Trigonal BaAuCuZn from first principles

BaAuCuZn was derived from BaPtCuZn (R3m) by replacing Pt by Au.

Our DFT code relaxed the cell in r2SCAN, with our DFT code's soft PAW datasets, plane waves to 500 eV, Gaussian smearing of 0.1 eV. A copy was also relaxed with PBEsol (our DFT code).

Computing times, on virtual CPUs of a shared AMD EPYC server
Method | k-points | One run
r2SCAN (our DFT code) | 9×9×9 | 59 s on 1 CPU
PBEsol (our DFT code) | 9×9×9 | 34 s on 1 CPU
r2SCAN+SOC (our DFT code) | 9×9×9 | 2.2 min on 1 CPU
TM (VASP) | 9×9×9 | not given
HSE06 (our DFT code) | 7×7×7 | 52 s on 4 CPUs
HSEsol (our DFT code) | 7×7×7 | 49 s on 4 CPUs
One run is the wall time to compute the 4-atom cell from scratch, at fixed geometry with those k-points, plus any analysis of its bands, orbitals and charges, which differs between methods.

The plasma energy is the unscreened one, from the bands' slopes on the Fermi surface, which was sampled on a fine grid of its own, and not on the k-mesh. It is not the plasmon's energy, which is shifted by transitions between bands. Among metals that have been measured, Drude fits to optical data mostly come within 10% of such values for simple and noble metals. They are up to about 40% lower for transition metals and their compounds, and lower still for strongly correlated ones. The mean over directions is a root mean square, and can be far from the value in any one direction: here the values in the basal plane and along c differ by a factor of up to 1.9. Spin-orbit coupling can matter with Au: in tests on metals with 5d elements, it lowered the plasma energy by 5% typically and 17% at most. The resistivity is only the part that phonons cause in a perfect, ordered crystal, by the Boltzmann equation with harmonic phonons and no thermal expansion. In tests, half of 74 compounds measured 1.1 to 2 times r2SCAN's value, or 1.2 to 2.1 times PBEsol's, in part from their defects. A quarter measured more, carbides often several times as much, and a few about a third less than was computed. Spin-orbit coupling is left out, and can matter with Au: in tests with Ta, W, Re, Ir and Pt, leaving it out put the resistivity 4 to 36% low. The mean over directions is the inverse of the mean conductivity, and is near a polycrystal's value.

The crystal is trigonal (R3m). Its primitive cell in extended XYZ format, in Å:
4
Lattice="2.2254 3.8546 0 -2.2254 3.8546 0 0 -2.5697 5.6101" pbc="T T T"
Cu 0 0 3.129
Zn 0 2.57 2.825
Ba 0 5.139 5.551
Au 0 5.139 2.279

Property | r2SCAN | PBEsol
Formation energy (eV/atom) | −0.379 | −0.327
Volume per atom (Å³) | 24.06 | 23.29
Resistivity from phonons at 300 K (mean over directions), in μΩ cm | 22.7 | 21.2
Drude plasma energy (mean over directions), in eV | 5.14 | 5.16

It has no band gap in r2SCAN. It has none in HSE06 or HSEsol either.

At 0 K, r2SCAN finds no imaginary vibration in a supercell of 256 atoms.